Relaxed structures: Mg4HfTiO8

In Mg4HfTiO8, every O atom was replaced by S or Se. Each began in the structure of Mg4HfTiO8, and the atoms and the lattice relaxed within its symmetry.

Mg4HfTiO8 (P2221), relaxed in MS2 (VASP):
{"group": "P222_1", "cell": {"a": 6.038, "b": 6.068, "c": 8.499}, "sites": [["Hf", "2b", 0.2389, 0.5, 0.5], ["Mg", "2a", 0.2436, 0, 0.5], ["Mg", "2c", 0, 0.2359, 0.75], ["Mg", "4e", 0.2527, 0.2509, 0.123], ["O", "4e", 0.0183, 0.2511, 0.505], ["O", "4e", 0.2626, 0.4756, 0.7429], ["O", "4e", 0.2638, 0.02, 0.7445], ["O", "4e", 0.4849, 0.2514, 0.5179], ["Ti", "2d", 0.5, 0.228, 0.75]]}

Mg4HfTiS8 (P2221), relaxed in PBEsol (VASP):
{"group": "P222_1", "cell": {"a": 7.444, "b": 7.449, "c": 10.355}, "sites": [["Hf", "2b", 0.2463, 0.5, 0.5], ["Mg", "2a", 0.2552, 0, 0.5], ["Mg", "2c", 0, 0.255, 0.75], ["Mg", "4e", 0.249, 0.2492, 0.1257], ["S", "4e", 0.0232, 0.2522, 0.5015], ["S", "4e", 0.2617, 0.0267, 0.7485], ["S", "4e", 0.2666, 0.4804, 0.7428], ["S", "4e", 0.4899, 0.2565, 0.5155], ["Ti", "2d", 0.5, 0.2339, 0.75]]}

Mg4HfTiS8 (P2221), relaxed in MS2 (VASP):
{"group": "P222_1", "cell": {"a": 7.45, "b": 7.452, "c": 10.429}, "sites": [["Hf", "2b", 0.2422, 0.5, 0.5], ["Mg", "2a", 0.2528, 0, 0.5], ["Mg", "2c", 0, 0.2499, 0.75], ["Mg", "4e", 0.2513, 0.2482, 0.1252], ["S", "4e", 0.0202, 0.2521, 0.502], ["S", "4e", 0.2612, 0.0244, 0.7468], ["S", "4e", 0.2642, 0.4813, 0.7423], ["S", "4e", 0.4883, 0.2559, 0.5155], ["Ti", "2d", 0.5, 0.2384, 0.75]]}

Mg4HfTiSe8 (P2221), relaxed in PBEsol (VASP):
{"group": "P222_1", "cell": {"a": 7.836, "b": 7.836, "c": 10.852}, "sites": [["Hf", "2d", 0.5, 0.2461, 0.25], ["Mg", "2a", 0.258, 0, 0], ["Mg", "2c", 0, 0.2565, 0.25], ["Mg", "4e", 0.2487, 0.249, 0.624], ["Se", "4e", 0.0277, 0.2602, 0.0008], ["Se", "4e", 0.2519, 0.0236, 0.2492], ["Se", "4e", 0.2573, 0.4894, 0.2357], ["Se", "4e", 0.4807, 0.2671, 0.0067], ["Ti", "2b", 0.2344, 0.5, 0]]}

Mg4HfTiSe8 (P2221), relaxed in MS2 (VASP):
{"group": "P222_1", "cell": {"a": 7.844, "b": 7.85, "c": 10.924}, "sites": [["Hf", "2d", 0.5, 0.2423, 0.25], ["Mg", "2a", 0.2521, 0, 0], ["Mg", "2c", 0, 0.2531, 0.25], ["Mg", "4e", 0.2479, 0.2517, 0.6246], ["Se", "4e", 0.0254, 0.2601, 0.0026], ["Se", "4e", 0.2522, 0.0205, 0.249], ["Se", "4e", 0.2564, 0.4871, 0.2357], ["Se", "4e", 0.4811, 0.2645, 0.0071], ["Ti", "2b", 0.239, 0.5, 0]]}
